Relaxed structures: Ga5Al3Sb8

In Ga5Al3Sb8, every Sb atom was replaced by N, P, As or Bi. Each began in the structure of Ga5Al3Sb8, and the atoms and the lattice relaxed within its symmetry.

Ga5Al3Sb8 (Amm2), relaxed in PBEsol (VASP):
{"group": "Amm2", "cell": {"a": 4.34, "b": 17.353, "c": 12.266}, "sites": [["Al", "2b", 0.5, 0, 0.6266], ["Al", "4d", 0, 0.1253, 0.3742], ["Ga", "2b", 0.5, 0, 0.1234], ["Ga", "4d", 0, 0.1253, 0.8759], ["Ga", "4e", 0.5, 0.2499, 0.625], ["Sb", "2a", 0, 0, 0.2479], ["Sb", "2a", 0, 0, 0.7526], ["Sb", "4d", 0, 0.2491, 0.7493], ["Sb", "4e", 0.5, 0.1253, 0.5002], ["Sb", "4e", 0.5, 0.1255, 0.0001]]}

Ga5Al3N8 (Amm2), relaxed in r2SCAN (VASP):
{"group": "Amm2", "cell": {"a": 3.151, "b": 12.603, "c": 8.898}, "sites": [["Al", "2b", 0.5, 0, 0.6208], ["Al", "4d", 0, 0.1244, 0.3777], ["Ga", "2b", 0.5, 0, 0.1298], ["Ga", "4d", 0, 0.1241, 0.8722], ["Ga", "4e", 0.5, 0.2499, 0.1249], ["N", "2a", 0, 0, 0.2592], ["N", "2a", 0, 0, 0.7395], ["N", "4d", 0, 0.246, 0.2536], ["N", "4e", 0.5, 0.1229, 0.4976], ["N", "4e", 0.5, 0.1236, 0.9994]]}

Ga5Al3N8 (Amm2), relaxed in PBEsol (VASP):
{"group": "Amm2", "cell": {"a": 3.15, "b": 12.597, "c": 8.893}, "sites": [["Al", "2b", 0.5, 0, 0.6213], ["Al", "4d", 0, 0.1245, 0.3774], ["Ga", "2b", 0.5, 0, 0.1293], ["Ga", "4d", 0, 0.1241, 0.8726], ["Ga", "4e", 0.5, 0.2499, 0.1249], ["N", "2a", 0, 0, 0.258], ["N", "2a", 0, 0, 0.7408], ["N", "4d", 0, 0.2466, 0.2531], ["N", "4e", 0.5, 0.1232, 0.4978], ["N", "4e", 0.5, 0.1237, 0.9995]]}

Ga5Al3P8 (Amm2), relaxed in PBEsol (VASP):
{"group": "Amm2", "cell": {"a": 3.855, "b": 15.418, "c": 10.9}, "sites": [["Al", "2b", 0.5, 0, 0.626], ["Al", "4d", 0, 0.1251, 0.3746], ["Ga", "2b", 0.5, 0, 0.1239], ["Ga", "4d", 0, 0.1252, 0.8754], ["Ga", "4e", 0.5, 0.25, 0.6251], ["P", "2a", 0, 0, 0.2489], ["P", "2a", 0, 0, 0.7513], ["P", "4d", 0, 0.2496, 0.7497], ["P", "4e", 0.5, 0.1251, 0.5], ["P", "4e", 0.5, 0.1253, 0.0001]]}

Ga5Al3As8 (Amm2), relaxed in r2SCAN (VASP):
{"group": "Amm2", "cell": {"a": 4.012, "b": 16.046, "c": 11.342}, "sites": [["Al", "2b", 0.5, 0, 0.6256], ["Al", "4d", 0, 0.1252, 0.3751], ["As", "2a", 0, 0, 0.2502], ["As", "2a", 0, 0, 0.75], ["As", "4d", 0, 0.2499, 0.2501], ["As", "4e", 0.5, 0.1247, 0.4998], ["As", "4e", 0.5, 0.1251, 0], ["Ga", "2b", 0.5, 0, 0.1247], ["Ga", "4d", 0, 0.1249, 0.875], ["Ga", "4e", 0.5, 0.2498, 0.6249]]}

Ga5Al3As8 (Amm2), relaxed in PBEsol (VASP):
{"group": "Amm2", "cell": {"a": 4.011, "b": 16.041, "c": 11.339}, "sites": [["Al", "2b", 0.5, 0, 0.6258], ["Al", "4d", 0, 0.1252, 0.3748], ["As", "2a", 0, 0, 0.2495], ["As", "2a", 0, 0, 0.7507], ["As", "4d", 0, 0.2498, 0.7498], ["As", "4e", 0.5, 0.1249, 0.4999], ["As", "4e", 0.5, 0.1252, 0], ["Ga", "2b", 0.5, 0, 0.1243], ["Ga", "4d", 0, 0.125, 0.8753], ["Ga", "4e", 0.5, 0.2499, 0.625]]}

Ga5Al3Bi8 (Amm2), relaxed in PBEsol (VASP):
{"group": "Amm2", "cell": {"a": 4.488, "b": 17.922, "c": 12.661}, "sites": [["Al", "2b", 0.5, 0, 0.626], ["Al", "4d", 0, 0.1252, 0.3748], ["Bi", "2a", 0, 0, 0.2488], ["Bi", "2a", 0, 0, 0.7512], ["Bi", "4d", 0, 0.2495, 0.7495], ["Bi", "4e", 0.5, 0.1251, 0.5], ["Bi", "4e", 0.5, 0.1253, 0], ["Ga", "2b", 0.5, 0, 0.1241], ["Ga", "4d", 0, 0.1251, 0.8756], ["Ga", "4e", 0.5, 0.2498, 0.6251]]}

Ga5Al3Bi8 (Amm2), held on the lattice of Ga5Al3Sb8, relaxed in r2SCAN (VASP):
{"group": "Amm2", "cell": {"a": 4.356, "b": 17.406, "c": 12.297}, "sites": [["Al", "2b", 0.5, 0, 0.6262], ["Al", "4d", 0, 0.1253, 0.3746], ["Bi", "2a", 0, 0, 0.2491], ["Bi", "2a", 0, 0, 0.7512], ["Bi", "4d", 0, 0.2494, 0.7497], ["Bi", "4e", 0.5, 0.1247, 0.4997], ["Bi", "4e", 0.5, 0.1255, 0.0002], ["Ga", "2b", 0.5, 0, 0.124], ["Ga", "4d", 0, 0.125, 0.8757], ["Ga", "4e", 0.5, 0.2494, 0.625]]}

Ga5Al3Bi8 (Amm2), held on the lattice of Ga5Al3Sb8, relaxed in PBEsol (VASP):
{"group": "Amm2", "cell": {"a": 4.345, "b": 17.353, "c": 12.252}, "sites": [["Al", "2b", 0.5, 0, 0.6264], ["Al", "4d", 0, 0.1253, 0.3744], ["Bi", "2a", 0, 0, 0.2486], ["Bi", "2a", 0, 0, 0.7517], ["Bi", "4d", 0, 0.2492, 0.7494], ["Bi", "4e", 0.5, 0.1248, 0.4997], ["Bi", "4e", 0.5, 0.1255, 0.0002], ["Ga", "2b", 0.5, 0, 0.1239], ["Ga", "4d", 0, 0.1251, 0.8759], ["Ga", "4e", 0.5, 0.2495, 0.625]]}
